Relaxed structures: BaS

Films of BaS with (110) faces were cut to different thicknesses. Each has the bulk's composition, and bare surfaces. The in-plane lattice was held at the bulk's, and all atoms relaxed.

The (110) surface of BaS (Fm-3m), 6.8 Å film, relaxed in PBEsol (GPAW):
6
Lattice="4.4895 0 0 0 6.3491 0 0 0 17.5558" pbc="T T F"
S 2.245 0 6.621
Ba 2.245 3.175 6.653
Ba 0 0 8.778
S 0 3.175 8.778
S 2.245 0 10.935
Ba 2.245 3.175 10.903

The (110) surface of BaS (Fm-3m), 9.1 Å film, relaxed in PBEsol (GPAW):
8
Lattice="4.4895 0 0 0 6.3491 0 0 0 19.8336" pbc="T T F"
S 2.245 0 6.701
Ba 2.245 3.175 6.668
Ba 0 0 8.717
S 0 3.175 8.662
Ba 2.245 3.175 11.116
S 2.245 0 11.172
S 0 3.175 13.133
Ba 0 0 13.166

The (110) surface of BaS (Fm-3m), 11.4 Å film, relaxed in PBEsol (GPAW):
10
Lattice="4.4895 0 0 0 6.3491 0 0 0 22.1115" pbc="T T F"
S 2.245 0 6.677
Ba 2.245 3.175 6.693
Ba 0 0 8.75
S 0 3.175 8.745
S 2.245 0 11.056
Ba 2.245 3.175 11.056
Ba 0 0 13.362
S 0 3.175 13.367
S 2.245 0 15.434
Ba 2.245 3.175 15.419

The (110) surface of BaS (Fm-3m), 13.7 Å film, relaxed in PBEsol (GPAW):
12
Lattice="4.4895 0 0 0 6.3491 0 0 0 24.3894" pbc="T T F"
S 2.245 0 6.715
Ba 2.245 3.175 6.699
S 0 3.175 8.721
Ba 0 0 8.762
S 2.245 0 11.139
Ba 2.245 3.175 11.093
Ba 0 0 13.297
S 0 3.175 13.25
Ba 2.245 3.175 15.627
S 2.245 0 15.668
Ba 0 0 17.69
S 0 3.175 17.674
